Relaxed structures: Cu2In2S3Te

In Cu2In2S3Te, a fraction x of the In atoms was replaced by Sc. Every composition used one cell of 8 atoms with 2 of these sites, and the atoms and the lattice relaxed.

Cu2In2S3Te (C2), relaxed in vdW-DF3-opt2 (Quantum ESPRESSO):
{"group": "C2", "cell": {"a": 12.785, "b": 5.712, "c": 5.679, "beta": 116.13}, "sites": [["Cu", "4c", 0.1391, 0.001, 0.4184], ["In", "4c", 0.1294, 0.4589, 0.8652], ["S", "2b", 0, 0.1933, 0.5], ["S", "4c", 0.2498, 0.7275, 0.7221], ["Te", "2a", 0, 0.7733, 0]]}

Cu2In2S3Te (C2), relaxed in r2SCAN+SOC (our DFT code):
{"group": "C2", "cell": {"a": 12.777, "b": 5.714, "c": 5.678, "beta": 116.24}, "sites": [["Cu", "4c", 0.1382, 0, 0.4154], ["In", "4c", 0.1297, 0.4595, 0.8648], ["S", "2b", 0, 0.1972, 0.5], ["S", "4c", 0.2498, 0.7279, 0.7256], ["Te", "2a", 0, 0.7694, 0]]}

Cu2In2S3Te (C2), relaxed in HISS (our DFT code):
{"group": "C2", "cell": {"a": 12.766, "b": 5.708, "c": 5.697, "beta": 116.29}, "sites": [["Cu", "4c", 0.1377, 0.0014, 0.8617], ["In", "4c", 0.1292, 0.5388, 0.3933], ["S", "2b", 0, 0.793, 0.5], ["S", "4c", 0.2499, 0.7738, 0.2376], ["Te", "2a", 0, 0.2376, 0]]}

Cu2ScInS3Te (P1), relaxed in PBEsol (our DFT code):
8
Lattice="6.0554 -2.6804 0.2682 6.2284 3.0665 0.1608 -2.2353 -0.1717 4.8237" pbc="T T T"
In 4.324 -0.052 0.896
S 8.424 -1.228 1.672
Cu 0.673 0.057 2.008
S 4.758 -1.632 2.731
Cu 9.121 0.162 3.331
S 1.3 -1.392 3.657
Sc 6.23 -0.372 4.243
Te 4.133 1.443 4.955

Cu2ScInS3Te (P1), relaxed in vdW-DF3-opt2 (Quantum ESPRESSO):
8
Lattice="6.1219 -2.7165 0.2641 6.283 3.0768 0.1614 -2.2601 -0.1628 4.8598" pbc="T T T"
In 4.376 -0.069 0.894
S 8.53 -1.266 1.657
Cu 0.679 0.078 2.035
S 4.809 -1.649 2.751
Cu 9.193 0.134 3.347
S 1.316 -1.412 3.683
Sc 6.267 -0.37 4.275
Te 4.173 1.448 4.996

Cu2ScInS3Te (P1), relaxed in r2SCAN+SOC (our DFT code):
8
Lattice="6.2035 -2.7624 0.1922 6.3166 3.0147 0.1091 -2.3323 -0.1237 4.9443" pbc="T T T"
In 4.386 -0.118 0.828
S 2.45 1.391 1.395
Cu 0.676 0.068 2.071
S 4.897 -1.664 2.69
Cu 9.292 0.078 3.258
S 7.656 1.562 3.807
Sc 6.173 -0.345 4.337
Te 4.094 1.453 5.04

Cu2ScInS3Te (P1), relaxed in HISS (our DFT code):
8
Lattice="6.3136 -2.8119 0.1107 6.378 2.9545 0.0566 -2.4188 -0.0763 5.0137" pbc="T T T"
In 4.418 -0.16 0.764
S 2.515 1.331 1.354
Cu 0.681 0.029 2.079
S 5.019 -1.638 2.627
Cu 9.452 0.04 3.135
S 7.717 1.449 3.81
Sc 6.082 -0.301 4.382
Te 4.02 1.446 5.062

Cu2Sc2S3Te (C2), relaxed in PBEsol (our DFT code):
{"group": "C2", "cell": {"a": 12.922, "b": 6.033, "c": 4.11, "beta": 108.09}, "sites": [["Cu", "4c", 0.139, 0.0051, 0.8868], ["S", "2b", 0, 0.8345, 0.5], ["S", "4c", 0.2297, 0.7164, 0.231], ["Sc", "4c", 0.1357, 0.5409, 0.6363], ["Te", "2a", 0, 0.2993, 0]]}

Cu2Sc2S3Te (C2), relaxed in vdW-DF3-opt2 (Quantum ESPRESSO):
{"group": "C2", "cell": {"a": 13.009, "b": 6.127, "c": 4.099, "beta": 107.96}, "sites": [["Cu", "4c", 0.1386, 0.0025, 0.8893], ["S", "2b", 0, 0.832, 0.5], ["S", "4c", 0.2318, 0.7164, 0.2356], ["Sc", "4c", 0.1362, 0.5426, 0.6378], ["Te", "2a", 0, 0.3036, 0]]}

Cu2Sc2S3Te (C2), relaxed in r2SCAN+SOC (our DFT code):
{"group": "C2", "cell": {"a": 13.035, "b": 6.19, "c": 4.121, "beta": 107.67}, "sites": [["Cu", "4c", 0.136, 0.0004, 0.8872], ["S", "2b", 0, 0.8296, 0.5], ["S", "4c", 0.233, 0.7162, 0.2243], ["Sc", "4c", 0.1371, 0.5445, 0.6279], ["Te", "2a", 0, 0.3068, 0]]}

Cu2Sc2S3Te (C2), relaxed in HISS (our DFT code):
{"group": "C2", "cell": {"a": 13.055, "b": 6.295, "c": 4.058, "beta": 107.1}, "sites": [["Cu", "4c", 0.1316, 0.9987, 0.8936], ["S", "2b", 0, 0.8214, 0.5], ["S", "4c", 0.2361, 0.7158, 0.2252], ["Sc", "4c", 0.1377, 0.5463, 0.628], ["Te", "2a", 0, 0.3156, 0]]}
